Crystal record: MgAl2ZrO6 (P4/mmm)

MgAl2ZrO6 was derived from SrAl2HfO6 (P4/mmm; itself made from LaAlO3 by substitution) by replacing Hf by Zr, then replacing Sr by Mg.

The geometry is from PBEsol (Quantum ESPRESSO, 80 Ry cutoff) under symmetry constraints. Single-point runs followed with G0W0@PBE (VASP) and SCAN (GPAW). Values from the machine-learned potential SevenNet-0 follow a separate relaxation.

Computing times, on virtual CPUs of a shared server
Method | k-points | One run
PBEsol (Quantum ESPRESSO) | 6×6×3 | not given
SCAN (GPAW) | 6×6×3 | 3.2 min on 2 CPUs
HSE06@PBE (GPAW) | 4×4×2 | 2.4 min on 2 CPUs
G0W0@PBE (VASP) | 3×3×2 | not given
SevenNet-0 | n/a | under 1 s on 1 CPU
One run is the wall time to compute the 10-atom cell from scratch, at fixed geometry with those k-points, plus any analysis of its bands, orbitals and charges, which differs between methods.

A machine-learned potential finds that this structure, once disturbed, distorts and gains at least 381 meV per atom. The G0W0@PBE k-mesh misses a band edge, which was reached by a step of 0.20 eV along the PBEsol bands.

data_MgAl2ZrO6
_symmetry_space_group_name_H-M 'P4/mmm'
_symmetry_Int_Tables_number 123
_cell_length_a 3.597
_cell_length_b 3.597
_cell_length_c 7.317
_cell_angle_alpha 90
_cell_angle_beta 90
_cell_angle_gamma 90
loop_
_atom_site_label
_atom_site_fract_x
_atom_site_fract_y
_atom_site_fract_z
O1 0 0.5 0.2765
O2 0 0 0
O3 0 0 0.5
Al1 0 0 0.2488
Mg1 0.5 0.5 0
Zr1 0.5 0.5 0.5

Al has 6 O at 1.81 to 1.84 Å.

Property | Method and value
Band gap (eV) | PBEsol gives 1.96, G0W0@PBE gives 3.34, SCAN gives 2.38
Formation energy (eV/atom) | PBEsol gives −2.768, SevenNet-0 gives −2.660
Volume per atom (Å³) | PBEsol gives 9.47, SevenNet-0 gives 9.80
Bulk modulus (GPa) | SevenNet-0 gives 206
Harmonic-mean hole mass (m_e) | PBEsol gives 0.87
Highest TO phonon at Γ (cm⁻¹) | PBEsol gives 883, SevenNet-0 gives 872

In PBEsol the gap is indirect.

At 0 K, PBEsol finds it unstable, with imaginary vibration at the zone centre (down to 236i cm⁻¹).